Relaxed structures: Ta2TiSi6

A uniaxial stress strained Ta2TiSi6 along [010]. Positive strain is tensile. Indices refer to the conventional cell of the ordered crystal (C222). On the hexagonal axes of the simpler crystal in which Ti and Ta aren't told apart, [010] is of the type <10-10>. The atoms and the rest of the lattice relaxed, so that the only stress is the imposed one.

Ta2TiSi6 (C222), -1% uniaxial strain along [010], relaxed in PBEsol (VASP):
{"group": "C222", "cell": {"a": 4.736, "b": 8.137, "c": 6.562}, "sites": [["Si", "4h", 0, 0.1576, 0.5], ["Si", "8l", 0.2449, 0.0802, 0.1699], ["Ta", "4k", 0.25, 0.25, 0.8336], ["Ti", "2c", 0, 0.5, 0.5]]}

Ta2TiSi6 (C222), -2% uniaxial strain along [010], relaxed in PBEsol (VASP):
{"group": "C222", "cell": {"a": 4.743, "b": 8.055, "c": 6.571}, "sites": [["Si", "4h", 0, 0.158, 0.5], ["Si", "8l", 0.2447, 0.0806, 0.1701], ["Ta", "4k", 0.25, 0.25, 0.833], ["Ti", "2c", 0, 0.5, 0.5]]}

Ta2TiSi6 (C222), -3% uniaxial strain along [010], relaxed in PBEsol (VASP):
{"group": "C222", "cell": {"a": 4.751, "b": 7.972, "c": 6.58}, "sites": [["Si", "4h", 0, 0.1584, 0.5], ["Si", "8l", 0.2446, 0.081, 0.1703], ["Ta", "4k", 0.25, 0.25, 0.8325], ["Ti", "2c", 0, 0.5, 0.5]]}

Ta2TiSi6 (C222), -3% uniaxial strain along [010], other dimensions held, relaxed in PBEsol (VASP):
{"group": "C222", "cell": {"a": 4.728, "b": 7.972, "c": 6.553}, "sites": [["Si", "4h", 0, 0.1583, 0.5], ["Si", "8l", 0.2447, 0.0808, 0.1703], ["Ta", "4k", 0.25, 0.25, 0.8327], ["Ti", "2c", 0, 0.5, 0.5]]}
